Relaxed structures: Au2SnSb

In Au2SnSb, every Sn atom was replaced by Ag, In or Pb. Each began in the structure of Au2SnSb, and the atoms and the lattice relaxed within its symmetry.

Au2SnSb (P4/mmm), relaxed in PBEsol+D3(BJ) (GPAW):
{"group": "P4/mmm", "cell": {"a": 3.946, "c": 5.581}, "sites": [["Au", "1b", 0, 0, 0.5], ["Au", "1c", 0.5, 0.5, 0], ["Sb", "1d", 0.5, 0.5, 0.5], ["Sn", "1a", 0, 0, 0]]}

Au2SnSb (P4/mmm), relaxed in rSCAN (GPAW):
{"group": "P4/mmm", "cell": {"a": 4.036, "c": 5.709}, "sites": [["Au", "1b", 0, 0, 0.5], ["Au", "1c", 0.5, 0.5, 0], ["Sb", "1d", 0.5, 0.5, 0.5], ["Sn", "1a", 0, 0, 0]]}

Au2SnSb (P4/mmm), relaxed in rMS-RPBEl (VASP):
{"group": "P4/mmm", "cell": {"a": 4.011, "c": 5.678}, "sites": [["Au", "1b", 0, 0, 0.5], ["Au", "1c", 0.5, 0.5, 0], ["Sb", "1d", 0.5, 0.5, 0.5], ["Sn", "1a", 0, 0, 0]]}

Au2SnSb (P4/mmm), relaxed in HSE06 (VASP):
{"group": "P4/mmm", "cell": {"a": 4.015, "c": 5.72}, "sites": [["Au", "1b", 0, 0, 0.5], ["Au", "1c", 0.5, 0.5, 0], ["Sb", "1d", 0.5, 0.5, 0.5], ["Sn", "1a", 0, 0, 0]]}

Au2SnSb (P4/mmm), relaxed in optB88-vdW (SIESTA):
{"group": "P4/mmm", "cell": {"a": 4.099, "c": 5.799}, "sites": [["Au", "1b", 0, 0, 0.5], ["Au", "1c", 0.5, 0.5, 0], ["Sb", "1d", 0.5, 0.5, 0.5], ["Sn", "1a", 0, 0, 0]]}

Au2AgSb (P4/mmm), unstable to distortion according to a learned potential, relaxed in r2SCAN (VASP):
{"group": "P4/mmm", "cell": {"a": 3.978, "c": 5.492}, "sites": [["Ag", "1a", 0, 0, 0], ["Au", "1b", 0, 0, 0.5], ["Au", "1c", 0.5, 0.5, 0], ["Sb", "1d", 0.5, 0.5, 0.5]]}

Au2AgSb (P4/mmm), unstable to distortion according to a learned potential, relaxed in PBEsol (VASP):
{"group": "P4/mmm", "cell": {"a": 3.94, "c": 5.421}, "sites": [["Ag", "1a", 0, 0, 0], ["Au", "1b", 0, 0, 0.5], ["Au", "1c", 0.5, 0.5, 0], ["Sb", "1d", 0.5, 0.5, 0.5]]}

Au2AgSb (P4/mmm), unstable to distortion according to a learned potential, relaxed in PBEsol+D3(BJ) (GPAW):
{"group": "P4/mmm", "cell": {"a": 3.892, "c": 5.369}, "sites": [["Ag", "1a", 0, 0, 0], ["Au", "1b", 0, 0, 0.5], ["Au", "1c", 0.5, 0.5, 0], ["Sb", "1d", 0.5, 0.5, 0.5]]}

Au2AgSb (P4/mmm), unstable to distortion according to a learned potential, relaxed in rMS-RPBEl (VASP):
{"group": "P4/mmm", "cell": {"a": 3.973, "c": 5.441}, "sites": [["Ag", "1a", 0, 0, 0], ["Au", "1b", 0, 0, 0.5], ["Au", "1c", 0.5, 0.5, 0], ["Sb", "1d", 0.5, 0.5, 0.5]]}

Au2AgSb (P4/mmm), unstable to distortion according to a learned potential, relaxed in optB88-vdW (SIESTA):
{"group": "P4/mmm", "cell": {"a": 4.016, "c": 5.599}, "sites": [["Ag", "1a", 0, 0, 0], ["Au", "1b", 0, 0, 0.5], ["Au", "1c", 0.5, 0.5, 0], ["Sb", "1d", 0.5, 0.5, 0.5]]}

Au2InSb (P4/mmm), relaxed in PBEsol+D3(BJ) (GPAW):
{"group": "P4/mmm", "cell": {"a": 3.931, "c": 5.583}, "sites": [["Au", "1b", 0, 0, 0.5], ["Au", "1c", 0.5, 0.5, 0], ["In", "1a", 0, 0, 0], ["Sb", "1d", 0.5, 0.5, 0.5]]}

Au2InSb (P4/mmm), relaxed in rMS-RPBEl (VASP):
{"group": "P4/mmm", "cell": {"a": 4.001, "c": 5.688}, "sites": [["Au", "1b", 0, 0, 0.5], ["Au", "1c", 0.5, 0.5, 0], ["In", "1a", 0, 0, 0], ["Sb", "1d", 0.5, 0.5, 0.5]]}

Au2PbSb (P4/mmm), relaxed in PBEsol (VASP):
{"group": "P4/mmm", "cell": {"a": 4.06, "c": 5.743}, "sites": [["Au", "1b", 0, 0, 0.5], ["Au", "1c", 0.5, 0.5, 0], ["Pb", "1a", 0, 0, 0], ["Sb", "1d", 0.5, 0.5, 0.5]]}

Au2PbSb (P4/mmm), relaxed in PBEsol+D3(BJ) (GPAW):
{"group": "P4/mmm", "cell": {"a": 4.005, "c": 5.663}, "sites": [["Au", "1b", 0, 0, 0.5], ["Au", "1c", 0.5, 0.5, 0], ["Pb", "1a", 0, 0, 0], ["Sb", "1d", 0.5, 0.5, 0.5]]}

Au2PbSb (P4/mmm), relaxed in rSCAN (GPAW):
{"group": "P4/mmm", "cell": {"a": 4.108, "c": 5.797}, "sites": [["Au", "1b", 0, 0, 0.5], ["Au", "1c", 0.5, 0.5, 0], ["Pb", "1a", 0, 0, 0], ["Sb", "1d", 0.5, 0.5, 0.5]]}

Au2PbSb (P4/mmm), relaxed in rMS-RPBEl (VASP):
{"group": "P4/mmm", "cell": {"a": 4.083, "c": 5.773}, "sites": [["Au", "1b", 0, 0, 0.5], ["Au", "1c", 0.5, 0.5, 0], ["Pb", "1a", 0, 0, 0], ["Sb", "1d", 0.5, 0.5, 0.5]]}

Au2PbSb (P4/mmm), relaxed in HSE06 (VASP):
{"group": "P4/mmm", "cell": {"a": 4.089, "c": 5.82}, "sites": [["Au", "1b", 0, 0, 0.5], ["Au", "1c", 0.5, 0.5, 0], ["Pb", "1a", 0, 0, 0], ["Sb", "1d", 0.5, 0.5, 0.5]]}

Au2PbSb (P4/mmm), relaxed in optB88-vdW (SIESTA):
{"group": "P4/mmm", "cell": {"a": 4.162, "c": 5.877}, "sites": [["Au", "1b", 0, 0, 0.5], ["Au", "1c", 0.5, 0.5, 0], ["Pb", "1a", 0, 0, 0], ["Sb", "1d", 0.5, 0.5, 0.5]]}

Au2PbSb (P4/mmm), held on the lattice of Au2SnSb, relaxed in r2SCAN (VASP):
{"group": "P4/mmm", "cell": {"a": 4.028, "c": 5.701}, "sites": [["Au", "1b", 0, 0, 0.5], ["Au", "1c", 0.5, 0.5, 0], ["Pb", "1a", 0, 0, 0], ["Sb", "1d", 0.5, 0.5, 0.5]]}

Au2PbSb (P4/mmm), held on the lattice of Au2SnSb, relaxed in PBEsol (VASP):
{"group": "P4/mmm", "cell": {"a": 3.994, "c": 5.657}, "sites": [["Au", "1b", 0, 0, 0.5], ["Au", "1c", 0.5, 0.5, 0], ["Pb", "1a", 0, 0, 0], ["Sb", "1d", 0.5, 0.5, 0.5]]}

Au2PbSb (P4/mmm), held on the lattice of Au2SnSb, relaxed in PBEsol+D3(BJ) (GPAW):
{"group": "P4/mmm", "cell": {"a": 3.946, "c": 5.581}, "sites": [["Au", "1b", 0, 0, 0.5], ["Au", "1c", 0.5, 0.5, 0], ["Pb", "1a", 0, 0, 0], ["Sb", "1d", 0.5, 0.5, 0.5]]}

Au2PbSb (P4/mmm), held on the lattice of Au2SnSb, relaxed in rMS-RPBEl (VASP):
{"group": "P4/mmm", "cell": {"a": 4.011, "c": 5.678}, "sites": [["Au", "1b", 0, 0, 0.5], ["Au", "1c", 0.5, 0.5, 0], ["Pb", "1a", 0, 0, 0], ["Sb", "1d", 0.5, 0.5, 0.5]]}

Au2PbSb (P4/mmm), held on the lattice of Au2SnSb, relaxed in optB88-vdW (SIESTA):
{"group": "P4/mmm", "cell": {"a": 4.099, "c": 5.8}, "sites": [["Au", "1b", 0, 0, 0.5], ["Au", "1c", 0.5, 0.5, 0], ["Pb", "1a", 0, 0, 0], ["Sb", "1d", 0.5, 0.5, 0.5]]}
